Relaxed structures: Hf5Ni3

In Hf5Ni3, every Ni atom was replaced by Co or Pd. Each began in the structure of Hf5Ni3, and the atoms and the lattice relaxed within its symmetry.

Hf5Ni3 (P4/mmm), relaxed in r2SCAN (our DFT code):
{"group": "P4/mmm", "cell": {"a": 3.163, "c": 13.884}, "sites": [["Hf", "1a", 0, 0, 0], ["Hf", "2g", 0, 0, 0.2315], ["Hf", "2h", 0.5, 0.5, 0.3837], ["Ni", "1b", 0, 0, 0.5], ["Ni", "2h", 0.5, 0.5, 0.1068]]}

Hf5Ni3 (P4/mmm), relaxed in vdW-DF-cx (VASP):
{"group": "P4/mmm", "cell": {"a": 3.145, "c": 13.739}, "sites": [["Hf", "1a", 0, 0, 0], ["Hf", "2g", 0, 0, 0.232], ["Hf", "2h", 0.5, 0.5, 0.3837], ["Ni", "1b", 0, 0, 0.5], ["Ni", "2h", 0.5, 0.5, 0.1087]]}

Hf5Ni3 (P4/mmm), relaxed in r2SCAN-L (VASP):
{"group": "P4/mmm", "cell": {"a": 3.167, "c": 13.905}, "sites": [["Hf", "1a", 0, 0, 0], ["Hf", "2g", 0, 0, 0.2318], ["Hf", "2h", 0.5, 0.5, 0.3834], ["Ni", "1b", 0, 0, 0.5], ["Ni", "2h", 0.5, 0.5, 0.1074]]}

Hf5Co3 (P4/mmm), spin-polarized, relaxed in PBEsol (our DFT code):
{"group": "P4/mmm", "cell": {"a": 3.143, "c": 13.408}, "sites": [["Co", "1b", 0, 0, 0.5], ["Co", "2h", 0.5, 0.5, 0.1093], ["Hf", "1a", 0, 0, 0], ["Hf", "2g", 0, 0, 0.2296], ["Hf", "2h", 0.5, 0.5, 0.3836]]}

Hf5Co3 (P4/mmm), spin-polarized, relaxed in vdW-DF-cx (VASP):
{"group": "P4/mmm", "cell": {"a": 3.143, "c": 13.414}, "sites": [["Co", "1b", 0, 0, 0.5], ["Co", "2h", 0.5, 0.5, 0.1092], ["Hf", "1a", 0, 0, 0], ["Hf", "2g", 0, 0, 0.2296], ["Hf", "2h", 0.5, 0.5, 0.3836]]}

Hf5Pd3 (P4/mmm), relaxed in vdW-DF-cx (VASP):
{"group": "P4/mmm", "cell": {"a": 3.238, "c": 14.189}, "sites": [["Hf", "1a", 0, 0, 0], ["Hf", "2g", 0, 0, 0.2404], ["Hf", "2h", 0.5, 0.5, 0.3806], ["Pd", "1b", 0, 0, 0.5], ["Pd", "2h", 0.5, 0.5, 0.1174]]}

Hf5Pd3 (P4/mmm), relaxed in r2SCAN-L (VASP):
{"group": "P4/mmm", "cell": {"a": 3.268, "c": 14.36}, "sites": [["Hf", "1a", 0, 0, 0], ["Hf", "2g", 0, 0, 0.2403], ["Hf", "2h", 0.5, 0.5, 0.3799], ["Pd", "1b", 0, 0, 0.5], ["Pd", "2h", 0.5, 0.5, 0.1144]]}

Hf5Pd3 (P4/mmm), relaxed in HSE06 (our DFT code):
{"group": "P4/mmm", "cell": {"a": 3.275, "c": 14.413}, "sites": [["Hf", "1a", 0, 0, 0], ["Hf", "2g", 0, 0, 0.24], ["Hf", "2h", 0.5, 0.5, 0.38], ["Pd", "1b", 0, 0, 0.5], ["Pd", "2h", 0.5, 0.5, 0.1101]]}

Hf5Pd3 (P4/mmm), held on the lattice of Hf5Ni3, relaxed in r2SCAN (our DFT code):
{"group": "P4/mmm", "cell": {"a": 3.162, "c": 13.885}, "sites": [["Hf", "1a", 0, 0, 0], ["Hf", "2g", 0, 0, 0.2415], ["Hf", "2h", 0.5, 0.5, 0.3806], ["Pd", "1b", 0, 0, 0.5], ["Pd", "2h", 0.5, 0.5, 0.1199]]}

Hf5Pd3 (P4/mmm), held on the lattice of Hf5Ni3, relaxed in PBEsol (our DFT code):
{"group": "P4/mmm", "cell": {"a": 3.143, "c": 13.737}, "sites": [["Hf", "1a", 0, 0, 0], ["Hf", "2g", 0, 0, 0.2421], ["Hf", "2h", 0.5, 0.5, 0.3809], ["Pd", "1b", 0, 0, 0.5], ["Pd", "2h", 0.5, 0.5, 0.1223]]}

Hf5Pd3 (P4/mmm), held on the lattice of Hf5Ni3, relaxed in vdW-DF-cx (VASP):
{"group": "P4/mmm", "cell": {"a": 3.145, "c": 13.74}, "sites": [["Hf", "1a", 0, 0, 0], ["Hf", "2g", 0, 0, 0.242], ["Hf", "2h", 0.5, 0.5, 0.3809], ["Pd", "1b", 0, 0, 0.5], ["Pd", "2h", 0.5, 0.5, 0.122]]}

Hf5Pd3 (P4/mmm), held on the lattice of Hf5Ni3, relaxed in r2SCAN-L (VASP):
{"group": "P4/mmm", "cell": {"a": 3.167, "c": 13.903}, "sites": [["Hf", "1a", 0, 0, 0], ["Hf", "2g", 0, 0, 0.2416], ["Hf", "2h", 0.5, 0.5, 0.3804], ["Pd", "1b", 0, 0, 0.5], ["Pd", "2h", 0.5, 0.5, 0.12]]}
